Relaxed structures: CaC4O4

In CaC4O4, every O atom was replaced by S or Se. Each began in the structure of CaC4O4, and the atoms and the lattice relaxed within its symmetry.

CaC4O4 (I41/amd), relaxed in r2SCAN (our DFT code):
{"group": "I4_1/amd", "origin": 2, "cell": {"a": 6.899, "c": 10.211}, "sites": [["C", "8e", 0, 0.25, 0.0751], ["C", "8e", 0, 0.25, 0.8159], ["Ca", "4b", 0, 0.25, 0.375], ["O", "16h", 0, 0.0901, 0.6162]]}

CaC4O4 (I41/amd), relaxed in AM05 (Quantum ESPRESSO):
{"group": "I4_1/amd", "origin": 2, "cell": {"a": 6.944, "c": 10.261}, "sites": [["C", "8e", 0, 0.25, 0.075], ["C", "8e", 0, 0.25, 0.8155], ["Ca", "4b", 0, 0.25, 0.375], ["O", "16h", 0, 0.0899, 0.616]]}

CaC4S4 (I41/amd), unstable to distortion according to a learned potential, relaxed in PBEsol (our DFT code):
{"group": "I4_1/amd", "origin": 2, "cell": {"a": 8.771, "c": 10.905}, "sites": [["C", "8e", 0, 0.25, 0.1912], ["C", "8e", 0, 0.25, 0.3187], ["Ca", "4a", 0, 0.25, 0.875], ["S", "16h", 0, 0.0848, 0.1103]]}

CaC4S4 (I41/amd), unstable to distortion according to a learned potential, relaxed in r2SCAN+D3(BJ) (our DFT code):
{"group": "I4_1/amd", "origin": 2, "cell": {"a": 8.726, "c": 11.003}, "sites": [["C", "8e", 0, 0.25, 0.1935], ["C", "8e", 0, 0.25, 0.3196], ["Ca", "4a", 0, 0.25, 0.875], ["S", "16h", 0, 0.0846, 0.1137]]}

CaC4Se4 (I41/amd), unstable to distortion according to a learned potential, relaxed in PBEsol (our DFT code):
{"group": "I4_1/amd", "origin": 2, "cell": {"a": 9.24, "c": 11.24}, "sites": [["C", "8e", 0, 0.25, 0.1981], ["C", "8e", 0, 0.25, 0.32], ["Ca", "4a", 0, 0.25, 0.875], ["Se", "16h", 0, 0.0799, 0.1113]]}

CaC4Se4 (I41/amd), unstable to distortion according to a learned potential, relaxed in BEEF-vdW (VASP):
{"group": "I4_1/amd", "origin": 2, "cell": {"a": 9.483, "c": 11.404}, "sites": [["C", "8e", 0, 0.25, 0.2003], ["C", "8e", 0, 0.25, 0.3209], ["Ca", "4a", 0, 0.25, 0.875], ["Se", "16h", 0, 0.0824, 0.115]]}

CaC4Se4 (I41/amd), unstable to distortion according to a learned potential, relaxed in AM05 (Quantum ESPRESSO):
{"group": "I4_1/amd", "origin": 2, "cell": {"a": 9.37, "c": 11.23}, "sites": [["C", "8e", 0, 0.25, 0.1973], ["C", "8e", 0, 0.25, 0.3197], ["Ca", "4a", 0, 0.25, 0.875], ["Se", "16h", 0, 0.0814, 0.111]]}

CaC4Se4 (I41/amd), unstable to distortion according to a learned potential, relaxed in r2SCAN+D3(BJ) (our DFT code):
{"group": "I4_1/amd", "origin": 2, "cell": {"a": 9.205, "c": 11.327}, "sites": [["C", "8e", 0, 0.25, 0.2001], ["C", "8e", 0, 0.25, 0.3208], ["Ca", "4a", 0, 0.25, 0.875], ["Se", "16h", 0, 0.0801, 0.1142]]}
